Relaxed structures: FeCr2Se4

Films of FeCr2Se4 with (110) faces were cut to different thicknesses. Each has the bulk's composition, and bare surfaces. The in-plane lattice was held at the bulk's, and all atoms relaxed.

FeCr2Se4 (C2/m), spin-polarized, relaxed in PBEsol:
{"group": "C2/m", "cell": {"a": 12.131, "b": 3.588, "c": 6.198, "beta": 119.08}, "sites": [["Cr", "4i", 0.2427, 0.5, 0.7216], ["Fe", "2a", 0, 0, 0], ["Se", "4i", 0.1118, 0, 0.4443], ["Se", "4i", 0.1244, 0.5, 0.9672]]}

The (110) surface of FeCr2Se4 (C2/m), 6.8 Å film, spin-polarized, relaxed in PBEsol:
14
Lattice="6.1982 0 0 -2.9476 5.5966 0 0 0 18.952" pbc="T T F"
Se -2.062 5.053 6.605
Se 1.891 2.486 7.105
Cr 0.093 4.036 7.179
Fe 0.099 1.213 8.003
Se 4.093 0.276 8.213
Cr 2.923 4.247 8.57
Se -1.056 3.063 9.024
Se 1.056 0.387 9.928
Cr 0.327 4.8 10.382
Se 2.105 3.175 10.739
Fe -0.099 2.238 10.949
Se 4.307 0.965 11.847
Cr 3.157 5.012 11.773
Se -0.886 3.995 12.347

The (110) surface of FeCr2Se4 (C2/m), 10.2 Å film, spin-polarized, relaxed in PBEsol:
21
Lattice="6.1982 0 0 -2.9476 5.5966 0 0 0 22.3508" pbc="T T F"
Se -2.078 5.073 6.551
Se 1.843 2.552 7.017
Cr 0.02 4.044 7.213
Fe 0.089 1.257 7.944
Se 4.038 0.336 8.112
Cr 2.881 4.301 8.518
Se -1.068 3.08 9.096
Se 0.929 0.427 9.967
Cr 0.222 4.953 10.248
Se 2.074 3.445 10.717
Fe 0 2.301 11.175
Se 4.124 1.156 11.634
Cr 3.029 5.244 12.102
Se -0.929 4.174 12.383
Se 1.068 1.521 13.255
Cr 3.317 0.3 13.833
Se 2.16 4.265 14.239
Fe -0.089 3.344 14.407
Cr -0.02 0.557 15.138
Se 4.356 2.049 15.334
Se -0.869 5.124 15.8

The (110) surface of FeCr2Se4 (C2/m), 13.6 Å film, spin-polarized, relaxed in PBEsol:
28
Lattice="6.1982 0 0 -2.9476 5.5966 0 0 0 25.7497" pbc="T T F"
Se -2.077 5.124 6.569
Se 1.851 2.586 7.046
Cr 0.032 4.087 7.208
Fe 0.089 1.295 7.981
Se 4.039 0.369 8.144
Cr 2.877 4.347 8.531
Se -1.073 3.123 9.08
Se 0.95 0.444 9.979
Cr 0.232 4.945 10.276
Se 2.082 3.449 10.716
Fe -0.014 2.338 11.097
Se 4.121 1.2 11.546
Cr 3.033 5.275 12.082
Se -0.926 4.147 12.457
Se 0.926 1.605 13.293
Cr 3.166 0.476 13.668
Se 2.077 4.551 14.203
Fe 0.014 3.413 14.653
Se 4.116 2.303 15.034
Cr -0.232 0.807 15.474
Se -0.95 5.307 15.771
Se 1.073 2.629 16.67
Cr 3.321 1.405 17.219
Se 2.159 5.383 17.605
Fe -0.089 4.456 17.769
Cr -0.032 1.664 18.541
Se 4.347 3.166 18.704
Se 2.077 0.628 19.181

The (110) surface of FeCr2Se4 (C2/m), 17.0 Å film, spin-polarized, relaxed in PBEsol:
35
Lattice="6.1982 0 0 -2.9476 5.5966 0 0 0 29.1486" pbc="T T F"
Se -2.072 5.104 6.565
Se 1.853 2.578 7.035
Cr 0.034 4.075 7.218
Fe 0.095 1.283 7.97
Se 4.038 0.354 8.156
Cr 2.882 4.333 8.53
Se -1.076 3.106 9.084
Se 0.948 0.437 9.979
Cr 0.228 4.925 10.289
Se 2.088 3.443 10.721
Fe -0.02 2.336 11.101
Se 4.113 1.18 11.567
Cr 3.032 5.278 12.083
Se -0.924 4.142 12.447
Se 0.937 1.625 13.288
Cr 3.156 0.437 13.711
Se 2.087 4.56 14.216
Fe 0 3.451 14.574
Se 4.111 2.342 14.933
Cr -0.208 0.868 15.437
Se -0.937 5.277 15.861
Se 0.924 2.76 16.702
Cr 3.166 1.624 17.065
Se 5.033 0.125 17.582
Fe 0.02 4.566 18.048
Se 4.11 3.459 18.427
Cr -0.228 1.977 18.86
Se 1.999 0.868 19.17
Se 1.076 3.796 20.065
Cr 3.316 2.568 20.619
Se 5.108 0.951 20.993
Fe 2.853 0.022 21.179
Cr -0.034 2.827 21.931
Se -1.853 4.324 22.114
Se 2.072 1.797 22.583
